Relaxed structures: YGaAlN3

A uniaxial stress strained YGaAlN3 along [001]. Positive strain is tensile. Indices refer to the conventional cell of the ordered crystal (Cm). The atoms and the rest of the lattice relaxed, so that the only stress is the imposed one.

YGaAlN3 (Cm), -1.5% uniaxial strain along [001], relaxed in PBE (Quantum ESPRESSO):
{"group": "Cm", "cell": {"a": 5.887, "b": 10.3, "c": 5.151, "beta": 90.1}, "sites": [["Al", "4b", 0.3334, 0.3263, 0.9877], ["Ga", "4b", 0.164, 0.175, 0.4895], ["N", "2a", 0.2087, 0.5, 0.9265], ["N", "2a", 0.3059, 0, 0.4262], ["N", "4b", 0.1374, 0.1925, 0.8681], ["N", "4b", 0.3562, 0.3117, 0.3525], ["Y", "2a", 0.1916, 0.5, 0.4651], ["Y", "2a", 0.3117, 0, 0.9626]]}

YGaAlN3 (Cm), -0.75% uniaxial strain along [001], relaxed in PBE (Quantum ESPRESSO):
{"group": "Cm", "cell": {"a": 5.873, "b": 10.28, "c": 5.19, "beta": 90.09}, "sites": [["Al", "4b", 0.3333, 0.3264, 0.9884], ["Ga", "4b", 0.1641, 0.175, 0.4902], ["N", "2a", 0.2086, 0.5, 0.9257], ["N", "2a", 0.3059, 0, 0.4251], ["N", "4b", 0.1374, 0.1925, 0.8668], ["N", "4b", 0.3561, 0.3117, 0.351], ["Y", "2a", 0.1918, 0.5, 0.4674], ["Y", "2a", 0.3119, 0, 0.9649]]}

YGaAlN3 (Cm), +0.75% uniaxial strain along [001], relaxed in PBE (Quantum ESPRESSO):
{"group": "Cm", "cell": {"a": 5.847, "b": 10.24, "c": 5.269, "beta": 90.09}, "sites": [["Al", "4b", 0.3329, 0.3265, 0.9895], ["Ga", "4b", 0.1644, 0.1749, 0.4915], ["N", "2a", 0.2083, 0.5, 0.9239], ["N", "2a", 0.306, 0, 0.4228], ["N", "4b", 0.1374, 0.1924, 0.8643], ["N", "4b", 0.356, 0.3118, 0.3483], ["Y", "2a", 0.1921, 0.5, 0.4722], ["Y", "2a", 0.3123, 0, 0.97]]}

YGaAlN3 (Cm), +1.5% uniaxial strain along [001], relaxed in PBE (Quantum ESPRESSO):
{"group": "Cm", "cell": {"a": 5.834, "b": 10.221, "c": 5.308, "beta": 90.08}, "sites": [["Al", "4b", 0.3327, 0.3266, 0.99], ["Ga", "4b", 0.1645, 0.1749, 0.4921], ["N", "2a", 0.2081, 0.5, 0.923], ["N", "2a", 0.3061, 0, 0.4217], ["N", "4b", 0.1374, 0.1923, 0.8631], ["N", "4b", 0.3559, 0.3118, 0.347], ["Y", "2a", 0.1923, 0.5, 0.4746], ["Y", "2a", 0.3125, 0, 0.9724]]}

YGaAlN3 (Cm), +1.5% uniaxial strain along [001], other dimensions held, relaxed in PBE (Quantum ESPRESSO):
{"group": "Cm", "cell": {"a": 5.86, "b": 10.26, "c": 5.308, "beta": 90.09}, "sites": [["Al", "4b", 0.333, 0.3266, 0.9899], ["Ga", "4b", 0.1642, 0.1749, 0.4919], ["N", "2a", 0.2081, 0.5, 0.923], ["N", "2a", 0.306, 0, 0.4217], ["N", "4b", 0.1377, 0.1922, 0.8637], ["N", "4b", 0.3557, 0.3119, 0.3477], ["Y", "2a", 0.1919, 0.5, 0.4736], ["Y", "2a", 0.3127, 0, 0.9714]]}
